Computed properties of RuSiS4 (Cmmm)

RuSiS4 was derived from RuSnS4 (Cmmm; itself made from RuO2 by substitution) by replacing Sn by Si.

How was it computed?
The geometry is from PBEsol (VASP, 450 eV cutoff) under symmetry constraints. Values from the machine-learned potential PET-OMat-S follow a separate relaxation.

Computing times, on virtual CPUs of a shared server
Method | k-points | One run
PBEsol (VASP) | 7×7×11 | 71 s on 1 CPU
LAK (VASP) | 7×7×11 | 3 min on 1 CPU
PET-OMat-S | n/a | under 1 s on 1 CPU
One run is the wall time to compute the 6-atom cell from scratch, at fixed geometry with those k-points, plus any analysis of its bands, orbitals and charges, which differs between methods.

A machine-learned potential finds that this structure, once disturbed, distorts and gains at least 73 meV per atom. The density of states is a broadened average over interpolated bands, and can be 20% or more from the value at the Fermi level itself. The formation energy's elemental references include the S8 molecule.

Where are the atoms?
The crystal is orthorhombic (Cmmm). Its primitive cell in JSON:
{"lattice_angstrom": [[3.7749, -3.7296, 0.0], [3.7749, 3.7296, 0.0], [0.0, 0.0, 3.5737]], "species": ["S", "S", "S", "S", "Ru", "Si"], "fractional": [[0.8109, 0.8109, 0.5], [0.1891, 0.1891, 0.5], [0.3056, 0.6944, 0.0], [0.6944, 0.3056, 0.0], [0.5, 0.5, 0.5], [0.0, 0.0, 0.0]]}

What does the calculation predict?
Property | PBEsol | PET-OMat-S
Formation energy (eV/atom) | −0.349 | −0.243
Volume per atom (Å³) | 16.77 | 17.39
Bulk modulus (GPa) | n/a | 104
Density of states at E_F (states/eV per atom) | 0.41 | n/a

It has no band gap in PBEsol, and the states at the Fermi level are mainly S p and Ru d.

What is known of its stability?
At 0 K, PET-OMat-S finds no imaginary vibration in a supercell of 48 atoms.